Relaxed structures: K2Ag2GeSe4

Films of K2Ag2GeSe4 were cut with (001) or (010) faces. Each has the bulk's composition, and bare surfaces. The in-plane lattice was held at the bulk's, and all atoms relaxed.

K2Ag2GeSe4 (Fddd), relaxed in HSE06 (VASP):
{"group": "Fddd", "origin": 2, "cell": {"a": 6.687, "b": 14.099, "c": 22.003}, "sites": [["Ag", "16g", 0.125, 0.125, 0.0522], ["Ge", "8b", 0.125, 0.125, 0.625], ["K", "16g", 0.125, 0.125, 0.4385], ["Se", "32h", 0.0699, 0.2717, 0.936]]}

The (001) surface of K2Ag2GeSe4 (Fddd), 10.7 Å film, relaxed in HSE06 (VASP):
18
Lattice="6.6875 0 0 -3.3438 7.0527 0 0 0 21.5837" pbc="T T F"
K 3.344 0 6.742
Se -0.359 2.068 6.712
Ag 1.672 3.526 6.735
Se 3.703 4.985 6.712
Ge -1.672 3.526 8.019
K 0 0 9.437
Se 3.707 2.074 9.384
Se -0.363 4.979 9.384
Ag 1.672 3.526 9.81
Ag 3.344 0 11.774
K -1.672 3.526 12.147
Se 1.309 1.453 12.2
Se 2.035 5.6 12.2
Ge 0 0 13.565
Ag 3.344 0 14.848
K 1.672 3.526 14.842
Se 5.375 1.459 14.872
Se -2.031 5.594 14.872

The (001) surface of K2Ag2GeSe4 (Fddd), 10.7 Å film, relaxed in PBEsol (VASP):
18
Lattice="6.5861 0 0 -3.2931 6.8314 0 0 0 21.5837" pbc="T T F"
K 3.293 0 6.727
Se -0.329 1.95 6.758
Se 3.622 4.882 6.758
Ag 1.647 3.416 7.034
Ge -1.647 3.416 8.063
Se 3.61 1.943 9.433
Se -0.317 4.888 9.433
K 0 0 9.462
Ag 1.647 3.416 9.972
Ag 3.293 0 11.612
K -1.647 3.416 12.122
Se 1.329 1.473 12.15
Se 1.964 5.359 12.15
Ge 0 0 13.521
Ag 3.293 0 14.55
Se 5.268 1.466 14.826
Se -1.975 5.365 14.826
K 1.647 3.416 14.857

The (001) surface of K2Ag2GeSe4 (Fddd), 10.7 Å film, relaxed in r2SCAN (VASP):
18
Lattice="6.6566 0 0 -3.3283 6.9373 0 0 0 21.5837" pbc="T T F"
K 3.328 0 6.696
Se -0.35 2.006 6.713
Se 3.678 4.931 6.713
Ag 1.664 3.469 6.841
Ge -1.664 3.469 8.025
K 0 0 9.445
Se 3.686 2.003 9.397
Se -0.358 4.934 9.397
Ag 1.664 3.469 9.825
Ag 3.328 0 11.759
K -1.664 3.469 12.138
Se 1.306 1.465 12.186
Se 2.022 5.472 12.186
Ge 0 0 13.559
Ag 3.328 0 14.742
Se 5.342 1.462 14.87
K 1.664 3.469 14.888
Se -2.014 5.475 14.87

The (010) surface of K2Ag2GeSe4 (Fddd), 10.2 Å film, relaxed in HSE06 (VASP):
27
Lattice="11.4921 0.0281 0 -1.9614 6.3934 0 0 0 22.7799" pbc="T T F"
Se 0.953 1.649 6.468
Se 8.578 4.772 6.468
Ge 0 0 7.834
Ag 9.079 2.822 7.931
Ag 0.452 3.6 7.931
K 3.691 1.239 8.126
K 5.84 5.182 8.126
Se 9.863 0.92 9.368
Se -0.332 5.502 9.368
Se 6.425 2.347 9.931
Se 3.106 4.074 9.931
Ag 7.475 0.545 11.39
K 0.818 2 11.39
Ge 4.765 3.211 11.39
K 8.713 4.422 11.39
Ag 2.055 5.877 11.39
Se 3.876 1.565 12.849
Se 5.655 4.856 12.849
Se 9.662 1.573 13.412
Se -0.131 4.849 13.412
K 6.761 2.181 14.654
K 2.77 4.24 14.654
Ag 1.412 0.47 14.849
Ag 8.119 5.952 14.849
Ge -0.981 3.197 14.946
Se 0.733 2.366 16.312
Se 8.798 4.056 16.312
